Relaxed structures: SrTcO3

Films of SrTcO3 were cut with (001), (100) or (110) faces. Each has the bulk's composition, and bare surfaces. Indices refer to the conventional cell of the ordered crystal (C2/m). The in-plane lattice was held at the bulk's, and all atoms relaxed.

The (001) surface of SrTcO3 (C2/m), 8.2 Å film, relaxed in HSE06:
20
Lattice="5.7857 0 0 -2.8929 6.2995 0 0 0 19.7044" pbc="T T F"
O -1.336 5.065 6.515
O 1.336 5.065 6.515
Tc 0 6.137 6.731
Sr 0 2.873 7.299
O 1.696 0.995 7.733
O 4.09 0.995 7.733
Sr 2.893 5.482 8.707
Tc 2.893 2.1 8.937
O -1.514 3.38 9.069
O 1.514 3.38 9.069
O -1.379 6.078 10.635
O 1.379 6.078 10.635
Tc 2.893 1.058 10.767
Sr 0 3.976 10.997
O 1.696 2.164 11.971
O 4.09 2.164 11.971
Sr 0 0.286 12.406
Tc 2.893 3.321 12.974
O -1.557 4.393 13.189
O 1.557 4.393 13.189

The (110) surface of SrTcO3 (C2/m), 10.4 Å film, relaxed in HSE06:
20
Lattice="4.2401 0.0019 0 -1.5542 6.7555 0 0 0 22.3094" pbc="T T F"
O 2.192 2.598 6.578
Sr 2.222 5.014 7.101
O -0.143 0.712 7.454
O 0.118 5.7 8.013
Tc 2.801 1.95 8.096
Tc 1.3 0.566 8.881
O 2.45 3.543 9.025
O -0.007 1.772 9.633
Sr 0.323 4.19 10.34
O 1.879 0.073 10.514
O 2.363 4.863 11.795
Sr 3.919 0.747 11.97
O 0.01 3.162 12.677
O 1.793 1.394 13.285
Tc 2.942 4.371 13.429
Tc 1.441 2.987 14.213
O 2.57 5.992 14.297
O 0.145 4.222 14.855
Sr 0.466 6.678 15.208
O 2.05 2.339 15.731
